Relaxed structures from a DFT study of Sb on Sr's site in SrTiO3 (Pm-3m)

They can include metastable forms and reference structures, such as a clean host or a free molecule. Learned potentials proposed many of the starting structures, and made any amorphous part.

A periodic cell (O78SbSr25Ti26, charge +2, atomic moments summing to 0.8 μB), relaxed in r2SCAN:
130
Lattice="11.72 3.9067 0 0 11.72 -3.9067 3.9067 0 11.72" pbc="T T T"
O 3.888 9.662 -2.165
O 7.865 13.593 -2.154
O 1.87 7.817 -2.009
Ti 5.845 9.74 -2.002
Ti 9.752 9.772 -1.968
O 9.868 11.722 -2.01
Ti 1.921 9.764 -1.907
O 7.812 9.862 -1.853
O 2.072 11.718 -1.884
O 5.795 11.703 -1.943
Ti 9.797 13.675 -1.885
O 11.742 13.71 -1.654
O 2.1 2.004 0.006
Sr 3.924 3.916 0.022
Sr 7.835 3.933 0.036
O 1.892 5.878 -0.01
O 5.941 5.855 -0.002
O 9.681 5.911 0.005
Sr 3.927 7.763 -0.014
Sr 7.817 7.798 -0.014
Sr 11.726 7.814 0.023
O 2.167 9.725 0.004
O 5.703 9.731 -0.014
O 9.865 9.772 -0.019
Sr 3.924 11.732 -0.022
Sr 7.819 11.701 -0.015
Sr 11.716 11.674 0.008
O 9.6 13.638 0
O 7.804 9.714 1.818
O 11.737 13.611 1.793
Ti 1.942 1.903 1.898
Ti 5.867 1.936 1.938
O 5.942 3.895 1.948
Ti 1.972 5.816 1.947
O 3.918 5.812 1.887
Ti 5.9 5.838 1.943
Ti 9.823 5.801 1.883
O 11.74 5.862 1.937
Ti 1.964 9.728 1.902
Ti 5.858 9.737 1.877
Ti 9.765 9.723 1.929
O 5.929 11.709 1.923
O 1.926 3.916 1.958
O 9.692 3.908 2.022
O 7.822 5.907 2.015
O 2.01 7.818 1.983
O 5.816 7.814 1.977
O 9.813 7.819 1.955
O 11.718 9.807 2.032
O 9.72 11.719 1.959
Ti 9.783 13.66 1.963
O 3.936 2.011 2.055
O 3.916 9.81 2.115
Sr 7.878 7.739 3.831
Sr 3.911 11.726 3.804
Sr 7.855 11.713 3.832
Sr 11.694 11.653 3.842
O 1.903 1.978 3.915
O 6.015 1.953 3.898
Sr 3.915 3.868 3.874
Sr 7.83 3.901 3.904
Sr 11.723 3.941 3.889
O 2.035 5.871 3.915
O 5.801 5.858 3.916
O 9.833 5.887 3.911
Sr 3.923 7.746 3.852
Sr 11.732 7.775 3.862
O 6.016 9.805 3.918
O 9.634 9.766 3.91
O 9.922 13.673 3.909
O 13.524 13.712 3.921
O 11.721 9.63 5.747
Ti 5.99 9.657 5.743
O 3.928 1.873 5.776
Ti 5.88 1.914 5.845
O 9.857 3.902 5.834
O 13.617 3.896 5.83
Ti 5.879 5.787 5.848
O 7.814 5.754 5.803
Ti 13.684 5.823 5.815
Ti 9.775 5.856 5.814
O 3.918 9.679 5.775
Ti 13.697 9.695 5.845
Ti 9.822 9.758 5.839
O 9.951 11.718 5.844
Ti 13.552 13.566 5.756
O 5.772 3.896 5.867
O 3.91 5.98 5.916
O 11.731 5.956 5.919
O 6.004 7.828 5.887
O 9.632 7.824 5.87
O 13.793 7.81 5.882
O 13.535 11.734 5.894
Ti 9.702 13.647 5.867
O 7.825 2.023 5.988
O 7.788 9.963 6.035
O 5.476 11.722 5.979
O 11.767 13.864 6.051
Sb 3.915 11.144 7.235
Sr 11.686 3.924 7.75
O 5.787 1.896 7.828
Sr 3.913 3.892 7.787
Sr 7.83 3.903 7.8
O 5.927 5.845 7.803
O 9.731 5.837 7.813
O 13.752 5.799 7.827
Sr 3.911 7.708 7.819
Sr 7.867 7.736 7.814
Sr 11.72 7.787 7.792
O 9.895 9.763 7.803
O 13.591 9.759 7.801
O 5.48 9.877 7.822
Sr 7.793 11.742 7.849
Sr 11.689 11.674 7.833
O 14.083 13.785 7.821
O 7.809 1.725 9.656
O 11.76 5.637 9.705
O 3.916 5.723 9.685
Ti 9.785 5.82 9.75
O 13.513 7.806 9.741
Ti 5.818 2.019 9.762
O 3.924 2.233 9.816
O 6.053 3.902 9.754
O 9.612 3.874 9.768
Ti 5.871 5.868 9.755
Ti 13.699 5.916 9.751
O 7.832 5.972 9.821
O 9.9 7.79 9.751
O 14.085 3.908 9.879
O 9.655 1.925 11.711

A periodic cell (O36SbSr11Ti12, charge +1), relaxed in r2SCAN:
60
Lattice="3.9067 7.8133 3.9067 3.9067 3.9067 -7.8133 -3.9067 7.8133 -3.9067" pbc="T T T"
Sr 0.017 7.822 -7.789
O -1.941 9.757 -7.816
O 1.936 9.822 -7.835
Sr 0.024 11.738 -7.761
O 1.911 13.642 -7.839
O 3.895 5.736 -6.006
O 1.965 7.797 -5.895
Ti -1.914 9.791 -5.927
O 3.9 9.758 -5.884
O 1.956 11.718 -5.851
O 3.894 13.701 -5.891
O 1.918 15.617 -5.876
O 3.895 17.531 -5.856
O -0.004 5.851 -5.848
Ti 1.885 5.885 -5.82
O -0.017 9.773 -5.817
Ti 2.005 9.8 -5.813
O -0.009 13.649 -5.843
Ti 2.001 13.709 -5.79
Sr 0.023 3.916 -3.889
O 1.996 5.866 -3.924
Sr 0.052 7.832 -3.883
O -2.098 9.641 -3.918
O 1.972 9.743 -3.916
O 5.799 9.707 -3.923
Sr 3.941 11.74 -3.87
Sr 0.057 11.76 -3.905
O 1.975 13.676 -3.91
O 5.812 13.668 -3.925
Sr 3.909 7.853 -3.849
Sb -3.531 8.211 -3.53
O -2.105 7.815 -2.105
O -0.021 5.915 -1.97
O 1.963 7.812 -1.952
O -0.025 9.736 -1.995
Ti 5.926 9.803 -1.986
O 1.937 11.711 -1.989
O -0.016 13.614 -2.013
O 1.96 15.611 -1.973
O -1.939 3.913 -1.94
O 1.917 3.89 -1.941
Ti -1.908 5.801 -1.908
Ti 2 5.893 -1.901
Ti 2.023 9.802 -1.905
O 3.903 9.77 -1.931
O 5.841 11.704 -1.947
Ti 1.92 13.71 -1.887
Ti -1.85 9.879 -1.849
Sr 0.027 3.954 0.028
O 1.932 5.852 -0.007
Sr 0.042 7.817 0.043
Sr 3.943 7.833 0.036
O 1.922 9.794 -0.013
O 1.958 13.624 -0.011
Sr 0.061 11.774 0.061
O 1.913 3.89 1.912
O 1.879 7.811 1.879
O 3.889 9.76 1.906
Ti 1.998 5.926 1.999
Ti 2.003 9.74 2.004

A periodic cell (O36SbSr11Ti12, charge +3), relaxed in r2SCAN:
60
Lattice="3.9067 7.8133 3.9067 3.9067 3.9067 -7.8133 -3.9067 7.8133 -3.9067" pbc="T T T"
O 1.738 9.864 -7.875
O 2.538 5.246 -7.777
Sr 0.023 11.719 -7.834
O 2.143 13.588 -7.758
O 3.972 18.115 -6.487
O 2.075 7.754 -6.093
Ti 1.863 9.684 -5.961
O 3.899 9.855 -6.019
O 2.192 15.701 -5.993
Ti 1.97 13.634 -5.904
Ti 2.033 5.766 -5.824
O -0.043 9.532 -5.779
Ti -2.023 9.823 -5.82
O 1.852 11.707 -5.759
O 5.796 7.828 -5.682
O 4.017 13.505 -5.657
O 5.705 15.627 -5.719
O 1.849 3.905 -5.579
O 3.972 5.803 -5.616
O -2.537 7.85 -5.306
O 5.779 10.129 -3.957
O -1.638 5.7 -3.905
O 1.876 5.996 -3.906
Sr -0.013 7.788 -3.932
Sr 3.898 7.783 -3.93
O 2.031 9.628 -3.945
O -1.974 10.014 -3.867
Sr 0.027 11.686 -3.945
Sr 3.822 11.676 -3.938
Sr 3.899 15.592 -3.944
O 2.096 17.393 -3.9
O 1.842 13.862 -3.826
O 0.029 2.239 -2.1
O 2.139 3.909 -2.076
Ti -1.872 5.895 -2.052
O 3.967 5.997 -2.052
O 2.041 11.733 -2.054
O 3.949 13.802 -2.139
Ti 1.982 5.846 -1.991
O -1.693 7.838 -1.995
Ti -1.977 9.702 -2.006
Ti 1.893 9.699 -2.048
O 0.05 9.882 -2.026
Ti 2.023 13.582 -1.957
O 1.887 7.807 -1.856
O 3.954 9.666 -1.941
Ti 5.795 9.768 -1.923
O 0.043 5.738 -1.813
O -0.002 13.576 -1.608
Sr 3.924 7.808 -0.089
Sr -0.019 3.852 -0.045
O 2.118 5.728 -0.003
Sr -0.014 7.795 -0.037
O 1.906 9.812 0.015
Sr 0.015 11.635 -0.024
Sr 3.934 11.702 -0.024
Ti 1.836 5.721 1.829
O 2.338 7.773 1.846
Ti 1.985 9.789 1.851
Sb 3.532 7.404 3.494

A periodic cell (O36SbSr11Ti12, charge +3), relaxed in HSE06:
60
Lattice="3.9067 7.8133 3.9067 3.9067 3.9067 -7.8133 -3.9067 7.8133 -3.9067" pbc="T T T"
Ti 1.895 13.507 -9.731
O 2.051 11.72 -9.477
O 1.651 9.658 -7.862
Sr -0.019 11.712 -7.859
O 1.956 6.108 -7.787
Sr 3.883 7.752 -7.817
O -1.808 9.863 -7.785
O 2.004 13.804 -7.823
O 3.811 18.137 -6.516
Ti 2 5.769 -5.957
Ti -1.965 9.802 -5.985
O 3.883 9.907 -6.014
O 1.797 11.738 -5.976
O 5.603 15.688 -6.006
O -0.06 6.002 -5.921
Ti 2.027 13.577 -5.913
Ti 1.926 9.694 -5.838
O 3.906 13.447 -5.8
O 2.163 15.708 -5.785
O 3.838 5.845 -5.655
O 1.997 7.876 -5.737
O -0.122 9.644 -5.647
Sr 3.953 11.647 -3.976
O -1.909 6.21 -3.945
Sr 3.837 7.724 -3.916
Sr 0.057 7.773 -3.918
O -2.558 9.119 -3.86
O 5.541 9.569 -3.943
O 2.034 9.876 -3.909
Sr 0.056 11.687 -3.947
O 1.856 13.582 -3.909
Sr 3.897 15.567 -3.91
O 1.823 5.748 -3.815
O -0.055 2.275 -2.129
Ti 5.772 9.731 -2.143
O -0.08 9.806 -2.137
Ti 2.059 13.544 -2.077
O 1.552 15.598 -2.057
Ti 2.021 5.819 -1.988
O 3.876 5.949 -2.012
O 1.84 7.81 -2.042
Ti 1.917 9.685 -1.973
O 5.617 11.777 -2.013
Ti -1.897 5.852 -1.906
O 3.881 9.671 -1.855
O -0.099 5.738 -1.835
O 2.004 11.717 -1.835
O 2.022 3.878 -1.687
O -0.007 13.574 -1.617
Sb 0.354 15.219 -0.418
Sr 3.906 7.806 -0.114
Sr 3.921 11.73 -0.086
Sr 0.017 7.775 -0.018
O 1.833 9.594 0.03
Sr -0.025 11.613 -0.031
O 2.052 6.082 0.093
O 1.882 3.886 1.706
Ti 1.902 5.69 1.89
Ti 2.05 9.843 1.95
O 2.549 7.879 2.507

A periodic cell (O36SbSr11Ti12, charge +2, net moment 1 μB), relaxed in HSE06:
60
Lattice="3.9067 7.8133 3.9067 3.9067 3.9067 -7.8133 -3.9067 7.8133 -3.9067" pbc="T T T"
Ti 1.917 9.807 -9.71
O 0.063 9.876 -9.501
Sr 0.055 7.826 -7.856
O 1.88 5.958 -7.788
O 2.149 9.79 -7.811
Sr 0.025 11.759 -7.826
O 1.961 13.69 -7.806
Ti 2.077 5.811 -5.957
O 0.036 9.65 -5.953
O 4.02 13.532 -5.952
Ti 1.961 13.643 -5.954
O 3.96 5.854 -5.885
Ti 1.919 9.733 -5.862
Ti -2.006 9.865 -5.858
O 1.896 11.748 -5.858
O 2.131 15.669 -5.905
O 5.787 15.673 -5.909
O 1.87 3.967 -5.791
O 2.117 7.879 -5.842
O 5.827 7.86 -5.821
O 0.071 13.782 -5.792
O -0.003 6.041 -5.719
O 4.018 9.932 -5.717
Sr 0.04 11.723 -3.973
Sr 4.021 11.708 -3.954
Sr 0.058 3.905 -3.938
O 2.087 5.913 -3.891
Sr 0.013 7.837 -3.93
Sr 3.924 7.782 -3.937
O 1.91 9.809 -3.903
O -1.793 9.869 -3.896
O 6.302 9.928 -3.895
O 2.124 13.727 -3.895
O 0.026 5.801 -2.121
Ti 1.938 5.88 -2.07
O 4.012 9.699 -2.118
Ti 2.125 13.583 -2.088
O 2.126 3.941 -1.976
O 1.937 7.842 -1.96
Ti -1.944 9.705 -2.047
Ti 1.97 9.736 -2.01
O 0.052 13.629 -2.047
O 0.059 2.238 -1.891
O -1.781 7.857 -1.919
Ti 5.919 9.756 -1.904
O 0.077 9.87 -1.894
O 2.126 11.76 -1.928
O 1.634 15.659 -1.83
Sb 0.049 15.063 -0.603
Sr 0.003 7.834 -0.052
Sr 3.943 7.818 -0.121
Sr -0.021 3.905 -0.031
O 1.873 5.889 0.003
O 5.786 9.739 0.018
O 2.116 9.751 0.005
Sr 0.017 11.642 -0.042
O 1.615 13.815 0.001
Ti 1.891 5.758 1.814
Ti 1.994 9.847 1.892
O 2.389 7.853 2.069

A periodic cell (O36SbSr11Ti12, charge +1), relaxed in HSE06:
60
Lattice="3.9067 7.8133 3.9067 3.9067 3.9067 -7.8133 -3.9067 7.8133 -3.9067" pbc="T T T"
Ti 1.876 9.816 -9.832
Ti 1.873 13.627 -9.781
O 0.065 9.715 -9.668
O 2.026 11.723 -9.687
Sr 3.86 7.788 -7.854
Sr 3.862 11.729 -7.856
O 2.119 5.765 -7.808
O 2.059 9.738 -7.796
Sr -0.045 11.712 -7.822
O 1.986 13.709 -7.792
O 0.073 5.832 -5.877
O -1.856 7.829 -5.943
O 1.969 7.795 -5.86
Ti 5.79 9.686 -5.92
O 0.053 9.785 -5.921
Ti 1.896 9.786 -5.931
O 1.983 11.726 -5.889
Ti 1.9 13.652 -5.882
O 1.979 15.653 -5.86
Ti 1.891 5.932 -5.812
O 3.969 5.928 -5.803
Ti -2.025 9.738 -5.804
O 3.96 9.774 -5.77
O 0.041 13.687 -5.834
O 3.965 13.67 -5.848
O 5.996 11.722 -5.671
O 1.953 2.047 -3.94
O -1.891 5.83 -3.904
O 1.989 5.774 -3.928
Sr -0.084 7.831 -3.915
Sr 3.86 7.797 -3.894
O -1.854 9.797 -3.896
O 1.927 9.791 -3.909
O 6.071 9.864 -3.905
Sr -0.028 11.706 -3.932
Sr 3.765 11.725 -3.908
Sb 7.144 11.722 -3.921
O 2.009 13.653 -3.917
Sr 3.859 15.634 -3.911
O 6.016 11.721 -2.135
O 0.065 2.002 -1.992
Ti 1.889 5.838 -1.963
O 0.046 5.86 -1.98
O 1.991 7.808 -2.022
Ti 1.887 9.757 -2.023
O 3.967 9.789 -2.005
O 0.057 13.644 -2.042
Ti 1.874 13.694 -1.961
O -1.908 3.881 -1.944
O 2.002 3.934 -1.889
Ti 5.801 9.701 -1.88
O 0.042 9.772 -1.914
O 1.99 11.709 -1.925
O -1.911 11.753 -1.935
O 1.922 5.954 0.029
Sr 3.854 7.791 0.012
O 2.001 9.684 0.023
Sr -0.042 11.738 -0.046
Sr 3.854 11.725 -0.01
Ti 1.894 9.842 1.867

A periodic cell (O36SbSr11Ti12, charge +3), relaxed in DD-RSH-CAM:
60
Lattice="3.9067 7.8133 3.9067 3.9067 3.9067 -7.8133 -3.9067 7.8133 -3.9067" pbc="T T T"
Ti 1.889 13.5 -9.719
O 2.042 11.71 -9.475
O 1.666 9.661 -7.859
O 1.96 6.11 -7.788
Sr 3.882 7.761 -7.814
O -1.825 9.863 -7.791
Sr -0.023 11.713 -7.845
O 1.993 13.785 -7.819
O 3.805 18.135 -6.534
Ti 1.998 5.776 -5.955
Ti -1.975 9.805 -5.994
O 3.887 9.896 -6.007
O 1.812 11.733 -5.959
O 5.621 15.689 -5.997
O -0.061 5.991 -5.923
Ti 2.019 13.578 -5.91
Ti 1.927 9.695 -5.838
O 3.908 13.468 -5.802
O 2.148 15.714 -5.795
O 3.839 5.841 -5.656
O 1.988 7.873 -5.745
O -0.123 9.646 -5.665
O 5.537 9.579 -3.951
Sr 0.056 11.681 -3.952
Sr 3.947 11.652 -3.982
O -1.912 6.211 -3.949
Sr 3.829 7.724 -3.914
Sr 0.058 7.773 -3.923
O -2.555 9.101 -3.852
O 2.015 9.861 -3.909
O 1.862 13.588 -3.913
Sr 3.902 15.568 -3.914
O 1.831 5.754 -3.818
Ti 5.764 9.741 -2.152
O -0.048 2.278 -2.118
O -0.08 9.793 -2.124
Ti 2.058 13.543 -2.081
O 1.549 15.598 -2.055
Ti 2.02 5.824 -1.991
O 3.879 5.943 -2.004
O 1.854 7.81 -2.029
Ti 1.917 9.688 -1.97
O 5.617 11.777 -2.014
Ti -1.886 5.861 -1.902
O 3.878 9.681 -1.869
O -0.09 5.755 -1.841
O 2 11.716 -1.849
O 2.02 3.877 -1.708
O -0.009 13.576 -1.616
Sb 0.363 15.209 -0.429
Sr 3.9 7.807 -0.107
Sr 3.922 11.73 -0.087
Sr 0.017 7.786 -0.013
O 1.846 9.606 0.032
Sr -0.022 11.609 -0.023
O 2.051 6.059 0.092
O 1.882 3.878 1.724
Ti 1.899 5.679 1.898
Ti 2.051 9.851 1.959
O 2.568 7.889 2.511

A periodic cell (O36SbSr11Ti12, charge +2, net moment 1 μB), relaxed in DD-RSH-CAM:
60
Lattice="3.9067 7.8133 3.9067 3.9067 3.9067 -7.8133 -3.9067 7.8133 -3.9067" pbc="T T T"
Ti 1.921 9.813 -9.711
O 0.06 9.865 -9.504
Sr 0.058 7.828 -7.855
O 1.886 5.961 -7.789
O 2.136 9.787 -7.811
Sr 0.027 11.762 -7.827
O 1.97 13.69 -7.808
Ti 2.078 5.819 -5.948
O 3.959 5.867 -5.872
O 0.032 9.662 -5.939
Ti 1.923 9.74 -5.862
Ti -2.002 9.863 -5.852
O 1.905 11.746 -5.861
O 4.019 13.542 -5.946
Ti 1.972 13.65 -5.949
O 2.119 15.667 -5.903
O 5.793 15.673 -5.905
O 1.878 3.965 -5.789
O 2.103 7.875 -5.844
O 5.833 7.858 -5.827
O 0.07 13.773 -5.803
O -0.01 6.03 -5.729
O 4.019 9.92 -5.729
Sr 0.043 11.714 -3.976
Sr 4.031 11.707 -3.955
Sr 0.061 3.903 -3.937
O 2.075 5.913 -3.894
Sr 0.016 7.839 -3.928
Sr 3.924 7.782 -3.931
O 1.921 9.803 -3.906
O -1.805 9.869 -3.899
O 6.306 9.927 -3.9
O 2.115 13.721 -3.897
O 0.023 5.813 -2.112
Ti 1.944 5.88 -2.063
O 4.011 9.706 -2.106
Ti 2.12 13.58 -2.091
O 2.111 3.941 -1.98
O 1.946 7.84 -1.965
Ti -1.942 9.709 -2.042
Ti 1.979 9.739 -2.006
O 0.049 13.635 -2.04
O 0.054 2.234 -1.902
O -1.793 7.855 -1.914
Ti 5.931 9.77 -1.898
O 0.077 9.86 -1.903
O 2.117 11.759 -1.936
O 1.622 15.656 -1.83
Sb 0.046 15.057 -0.61
Sr 0.005 7.843 -0.055
Sr 3.946 7.825 -0.128
Sr -0.025 3.899 -0.032
O 1.88 5.885 -0.001
O 5.793 9.741 0.018
O 2.104 9.754 0.004
Sr 0.02 11.634 -0.035
O 1.605 13.818 -0.003
Ti 1.892 5.753 1.808
Ti 2.007 9.85 1.904
O 2.391 7.846 2.069

A periodic cell (O36SbSr11Ti12, charge +1), relaxed in DD-RSH-CAM:
60
Lattice="3.9067 7.8133 3.9067 3.9067 3.9067 -7.8133 -3.9067 7.8133 -3.9067" pbc="T T T"
Ti 1.879 9.816 -9.829
Ti 1.874 13.627 -9.781
O 0.065 9.716 -9.687
Sr 3.857 7.789 -7.859
O 2.117 5.744 -7.809
O 2.039 9.752 -7.794
Sr -0.04 11.71 -7.819
O 1.997 13.694 -7.795
O 0.074 5.839 -5.883
O -1.858 7.828 -5.93
O 1.975 7.795 -5.876
Ti 5.792 9.685 -5.923
O 0.051 9.78 -5.9
Ti 1.896 9.786 -5.925
O 1.982 11.725 -5.876
Ti 1.902 13.652 -5.881
O 1.982 15.65 -5.876
Ti 1.894 5.934 -5.809
O 3.967 5.924 -5.794
Ti -2.028 9.74 -5.802
O 3.96 9.777 -5.794
O 0.041 13.688 -5.848
O 3.964 13.666 -5.841
O 5.999 11.724 -5.676
O 1.972 2.03 -3.939
O -1.878 5.818 -3.904
O 1.982 5.791 -3.929
Sr -0.086 7.835 -3.908
Sr 3.858 7.795 -3.893
O -1.866 9.813 -3.898
O 1.951 9.778 -3.907
O 6.046 9.885 -3.906
Sr -0.019 11.705 -3.93
Sr 3.746 11.729 -3.905
Sb 7.121 11.719 -3.919
O 2.005 13.665 -3.918
Sr 3.854 15.641 -3.908
O 6.009 11.72 -2.134
O 0.062 2.01 -2.002
Ti 1.892 5.84 -1.964
O 0.048 5.854 -1.966
O 1.992 7.809 -2.001
Ti 1.889 9.758 -2.02
O 3.967 9.784 -1.988
O 0.055 13.636 -2.031
Ti 1.872 13.696 -1.96
O -1.911 3.881 -1.934
O 2.008 3.934 -1.906
O -1.876 7.817 -1.888
Ti 5.806 9.698 -1.876
O 0.043 9.775 -1.931
O 1.999 11.708 -1.937
O -1.917 11.753 -1.924
Sr -0.052 7.82 -0.053
Sr -0.039 11.739 -0.052
O 1.941 5.936 0.026
Sr 3.864 7.791 0.018
O 1.989 9.696 0.024
Sr 3.856 11.726 -0.006
Ti 1.895 9.846 1.866

A periodic cell (O36SbSr11Ti12, charge +3), relaxed in HSE06:
60
Lattice="3.9067 7.8133 3.9067 3.9067 3.9067 -7.8133 -3.9067 7.8133 -3.9067" pbc="T T T"
O 1.798 7.838 -9.633
O 1.756 9.868 -7.852
O 2.559 5.232 -7.76
Sr 0.018 11.703 -7.835
O 2.145 13.6 -7.745
O 3.989 18.133 -6.5
O 2.075 7.771 -6.077
Ti 1.855 9.655 -5.978
O 3.919 9.859 -6.013
O 2.195 15.728 -5.986
Ti 1.934 13.606 -5.932
Ti 2.029 5.727 -5.818
O -0.022 9.546 -5.777
Ti -2.045 9.829 -5.831
O 1.867 11.73 -5.758
O 5.795 7.845 -5.688
O 4.036 13.519 -5.652
O 1.859 3.916 -5.563
O 3.978 5.805 -5.609
O -2.543 7.87 -5.292
Sr -0.008 7.782 -3.954
Sr 0.014 11.67 -3.961
Sr 3.822 11.659 -3.962
Sr 3.893 15.58 -3.955
O -1.62 5.72 -3.894
O 1.886 5.988 -3.901
Sr 3.886 7.766 -3.939
O 2.031 9.634 -3.921
O -1.972 10.014 -3.857
O 5.79 10.137 -3.949
O 2.092 17.399 -3.888
O 1.851 13.864 -3.808
O 0.043 2.252 -2.084
O 2.131 3.917 -2.058
Ti -1.878 5.885 -2.087
Ti 1.881 9.678 -2.067
O 2.046 11.739 -2.053
O 3.954 13.793 -2.132
Ti 1.951 5.833 -2
O 3.969 5.99 -2.041
O -1.691 7.853 -2
Ti -1.99 9.693 -2.026
O 0.065 9.883 -2.023
Ti 2.02 13.552 -1.982
O 1.898 7.81 -1.856
O 3.975 9.671 -1.931
Ti 5.779 9.747 -1.924
O 0.046 5.757 -1.815
O 0.009 13.587 -1.598
Sr 3.917 7.784 -0.089
Sr -0.033 3.853 -0.042
O 2.112 5.738 -0.001
Sr -0.034 7.793 -0.046
O 1.909 9.813 0.031
Sr -0.002 11.639 -0.036
Sr 3.924 11.694 -0.031
Ti 1.834 5.718 1.825
Ti 1.961 9.789 1.829
O 2.35 7.79 1.854
Sb 3.534 7.401 3.492

A periodic cell (O36SbSr11Ti12, charge +3), relaxed in DD-RSH-CAM:
60
Lattice="3.9067 7.8133 3.9067 3.9067 3.9067 -7.8133 -3.9067 7.8133 -3.9067" pbc="T T T"
O 1.765 9.86 -7.856
Sr 0.02 11.696 -7.827
O 2.557 5.219 -7.747
O 2.135 13.605 -7.742
O 3.997 18.127 -6.519
O 2.069 7.769 -6.069
Ti 1.855 9.654 -5.982
O 3.917 9.851 -6.006
O 2.182 15.731 -5.982
Ti 1.938 13.608 -5.928
Ti 2.044 5.722 -5.809
O -0.023 9.557 -5.779
Ti -2.05 9.834 -5.817
O 1.873 11.732 -5.765
O 5.799 7.845 -5.699
O 4.04 13.525 -5.666
O 5.711 15.654 -5.746
O 1.866 3.909 -5.56
O 3.979 5.809 -5.61
O -2.557 7.881 -5.297
Sr -0.003 7.781 -3.955
O 5.801 10.141 -3.953
Sr 0.013 11.667 -3.967
Sr 3.825 11.666 -3.968
Sr 3.89 15.577 -3.954
O -1.621 5.724 -3.902
O 1.9 5.975 -3.897
Sr 3.89 7.763 -3.936
O 2.024 9.643 -3.924
O -1.97 10.012 -3.855
O 2.073 17.405 -3.887
O 1.853 13.853 -3.806
O 0.036 2.258 -2.08
Ti -1.869 5.9 -2.093
Ti 1.88 9.679 -2.068
O 3.954 13.778 -2.122
O 2.117 3.917 -2.05
Ti 1.957 5.838 -1.991
O 3.97 5.98 -2.033
O -1.696 7.855 -1.994
Ti -1.985 9.695 -2.023
O 0.063 9.871 -2.017
O 2.04 11.736 -2.049
Ti 2.029 13.543 -1.976
O 1.905 7.809 -1.871
O 3.969 9.682 -1.935
Ti 5.77 9.755 -1.917
O 0.046 5.768 -1.829
O 0.007 13.596 -1.598
Sr -0.038 7.791 -0.05
Sr 3.918 7.781 -0.083
Sr -0.037 3.861 -0.045
O 2.102 5.746 0.002
O 1.913 9.807 0.026
Sr -0.013 11.638 -0.036
Sr 3.929 11.702 -0.025
Ti 1.831 5.718 1.825
Ti 1.972 9.793 1.819
O 2.349 7.789 1.865
Sb 3.534 7.404 3.488
